Crystal record: Zr3SiSe (Cmcm)

Zr3SiSe was derived from Zr3SiO (Cmcm) by replacing O by Se.

Method
Our DFT code relaxed the cell in r2SCAN, with our DFT code's soft PAW datasets, plane waves to 500 eV, Gaussian smearing of 0.1 eV. A copy was also relaxed with the hybrid HSE06 (our DFT code), PBEsol (our DFT code) and the machine-learned potential MACE-MPA-0.

Computing times, on virtual CPUs of a shared AMD EPYC server
Method | k-points | One run
r2SCAN (our DFT code) | 8×8×3 | 58 s on 1 CPU
PBEsol (our DFT code) | 8×8×3 | 34 s on 1 CPU
rSCAN (VASP) | 8×8×3 | not given
OFR2 (VASP) | 8×8×3 | not given
HSE06 (our DFT code) | 8×8×3 | 53 s on 6 CPUs
HSE12 (our DFT code) | 8×8×3 | 58 s on 6 CPUs
MACE-MPA-0 | n/a | under 1 s on 1 CPU
One run is the wall time to compute the 10-atom cell from scratch, at fixed geometry with those k-points, plus any analysis of its bands, orbitals and charges, which differs between methods.

HSE06 tends to make a metal's bands too wide and its moments too large, so a GGA is often nearer to measurement. The density of states is a broadened average over interpolated bands, and can be 20% or more from the value at the Fermi level itself.

Properties
Property | Method and value
Formation energy (eV/atom) | r2SCAN gives −0.960, HSE06 gives −0.982, PBEsol gives −0.921, MACE-MPA-0 gives −0.874
Volume per atom (Å³) | r2SCAN gives 20.80, HSE06 gives 20.51, PBEsol gives 20.14, MACE-MPA-0 gives 20.50
Bulk modulus (GPa) | PBEsol gives 126, MACE-MPA-0 gives 112
Density of states at E_F (states/eV per atom) | r2SCAN gives 0.45, HSE06 gives 0.30, PBEsol gives 0.58
Shear modulus (GPa) | PBEsol gives 52, MACE-MPA-0 gives 52
Debye temperature from elasticity (K) | PBEsol gives 351, MACE-MPA-0 gives 353
Highest phonon at Γ (cm⁻¹) | r2SCAN gives 350, HSE06 gives 359, PBEsol gives 358, MACE-MPA-0 gives 327

It has no band gap in r2SCAN, and the states at the Fermi level are mainly Zr d. It has none in HSE06 or HSE12 either.

Stability
At 0 K, r2SCAN finds no imaginary vibration at the zone centre.

Structure
The crystal is orthorhombic, Cmcm (No. 63), with a = 3.668 Å, b = 12.445 Å, c = 9.113 Å. Its sites are Se 4a (0, 0, 0); Si 4c (0, 0.2581, 1/4); Zr 4c (0, 0.0869, 3/4), 8f (0, 0.6556, 0.063).